Relaxed structures: YSc3In3N7

The amount of O in YSc3In3N7 was varied, by putting it in place of one N atom (site 7 of 7) in cells of 42 and 14 atoms. In each cell the atoms and the lattice relaxed.

YSc3In3N7 (R3m), relaxed in PBEsol (VASP):
{"group": "R3m", "cell": {"a": 3.274, "c": 55.273}, "sites": [["In", "3a", 0, 0, 0.0013], ["In", "3a", 0, 0, 0.1436], ["In", "3a", 0, 0, 0.4281], ["N", "3a", 0, 0, 0.0703], ["N", "3a", 0, 0, 0.2135], ["N", "3a", 0, 0, 0.3594], ["N", "3a", 0, 0, 0.5016], ["N", "3a", 0, 0, 0.6437], ["N", "3a", 0, 0, 0.786], ["N", "3a", 0, 0, 0.9262], ["Sc", "3a", 0, 0, 0.5696], ["Sc", "3a", 0, 0, 0.7147], ["Sc", "3a", 0, 0, 0.8568], ["Y", "3a", 0, 0, 0.2854]]}

YSc3In3N7 (R3m), relaxed in rSCAN (VASP):
{"group": "R3m", "cell": {"a": 3.285, "c": 55.6}, "sites": [["In", "3a", 0, 0, 0.0013], ["In", "3a", 0, 0, 0.1434], ["In", "3a", 0, 0, 0.4282], ["N", "3a", 0, 0, 0.0706], ["N", "3a", 0, 0, 0.2134], ["N", "3a", 0, 0, 0.3592], ["N", "3a", 0, 0, 0.5013], ["N", "3a", 0, 0, 0.6439], ["N", "3a", 0, 0, 0.7859], ["N", "3a", 0, 0, 0.9262], ["Sc", "3a", 0, 0, 0.5696], ["Sc", "3a", 0, 0, 0.7148], ["Sc", "3a", 0, 0, 0.8567], ["Y", "3a", 0, 0, 0.2854]]}

O substituting for N (site 7 of 7) in YSc3In3N7 (R3m), 4.76% O, spin-polarized, relaxed in PBEsol (VASP):
42
Lattice="4.9025 -2.8305 0.0013 4.9023 2.8301 0.0007 -1.6304 0.9413 18.4699" pbc="T T T"
N 1.633 -0.942 1.235
N 4.901 -0.943 1.236
O 3.267 1.888 1.315
Y 3.27 -1.874 2.721
Y 1.624 0.936 2.721
Y 4.916 0.936 2.721
N 3.27 0 4.073
N 6.539 -0.001 4.074
N 4.903 2.829 4.073
Sc 1.634 -0.943 5.393
Sc 4.902 -0.944 5.394
Sc 3.268 1.887 5.387
N 3.272 -1.888 6.653
N 1.636 0.941 6.653
N 4.906 0.941 6.653
Sc -0.001 0 7.909
Sc 3.267 0.001 7.91
Sc 6.536 0 7.911
N 1.639 -0.946 9.172
N 4.907 -0.946 9.173
N 3.272 1.884 9.172
In 3.272 -1.889 10.489
In 1.638 0.941 10.488
In 4.906 0.941 10.489
N 0.003 -0.002 11.88
N 3.271 -0.002 11.881
N 6.54 -0.002 11.885
In 4.906 -0.945 13.193
In 3.271 1.885 13.192
In 6.54 1.884 13.193
N 3.276 -1.886 14.596
N 1.637 0.936 14.595
N 4.901 0.944 14.596
Sc 0.003 -0.002 15.77
Sc 3.271 -0.002 15.771
Sc 6.539 -0.002 15.799
N 4.927 -0.932 17.051
N 3.248 1.898 17.051
N 6.539 1.859 17.051
In 3.318 -1.861 18.365
In 1.637 0.888 18.364
In 4.858 0.969 18.365

O substituting for N (site 7 of 7) in YSc3In3N7 (R3m), 4.76% O, spin-polarized, relaxed in rSCAN (VASP):
42
Lattice="4.9204 -2.8408 0.0007 4.9206 2.841 0.0003 -1.6383 0.9459 18.5719" pbc="T T T"
N 1.638 -0.945 1.227
N 4.918 -0.946 1.227
O 3.279 1.895 1.303
Y 3.281 -1.88 2.731
Y 1.629 0.939 2.73
Y 4.934 0.939 2.731
N 3.282 0 4.089
N 6.563 -0.001 4.089
N 4.921 2.84 4.089
Sc 1.641 -0.947 5.423
Sc 4.921 -0.947 5.423
Sc 3.281 1.894 5.416
N 3.285 -1.896 6.695
N 1.644 0.944 6.695
N 4.926 0.944 6.695
Sc 3.285 -0.002 7.962
Sc 6.566 -0.003 7.962
Sc 4.925 2.838 7.962
N 1.644 -0.95 9.243
N 4.925 -0.949 9.243
N 3.284 1.892 9.243
In 3.281 -1.893 10.559
In 1.64 0.946 10.558
In 4.92 0.947 10.559
N 0.001 -0.001 11.951
N 3.282 -0.001 11.952
N 6.562 -0.001 11.955
In 4.923 -0.947 13.26
In 3.281 1.894 13.259
In 6.562 1.892 13.26
N 3.285 -1.891 14.662
N 1.64 0.942 14.662
N 4.916 0.95 14.662
Sc 0 0 15.851
Sc 3.281 0 15.851
Sc 6.561 0 15.882
N 4.942 -0.933 17.149
N 3.256 1.908 17.149
N 6.559 1.868 17.149
In 3.325 -1.864 18.46
In 1.637 0.893 18.459
In 4.869 0.977 18.46

O substituting for N (site 7 of 7) in YSc3In3N7 (R3m), 14.3% O, relaxed in PBEsol (VASP):
14
Lattice="-3.27 0 0 1.635 -2.8319 0 1.635 0.944 19.0356" pbc="T T T"
O -1.635 -0.944 1.781
Y 0 -1.888 2.941
N 0 0 4.401
Sc -1.635 -0.944 5.658
N 0 -1.888 6.95
Sc 0 0 8.207
N -1.635 -0.944 9.451
In 0 -1.888 10.784
N 0 0 12.158
In 1.635 -0.944 13.486
N 0 -1.888 14.867
Sc 0 0 16.067
N 1.635 -0.944 17.322
In 0 -1.888 18.694

O substituting for N (site 7 of 7) in YSc3In3N7 (R3m), 14.3% O, relaxed in rSCAN (VASP):
14
Lattice="-3.2831 0 0 1.6415 -2.8432 0 1.6415 0.9477 19.1973" pbc="T T T"
O -1.642 -0.948 1.828
Y 0 -1.895 2.975
N 0 0 4.46
Sc -1.642 -0.948 5.714
N 0 -1.895 7.03
Sc 0 0 8.284
N -1.642 -0.948 9.557
In 0 -1.895 10.876
N 0 0 12.263
In 1.642 -0.948 13.576
N 0 -1.895 14.97
Sc 0 0 16.174
N 1.642 -0.948 17.455
In 0 -1.895 18.818
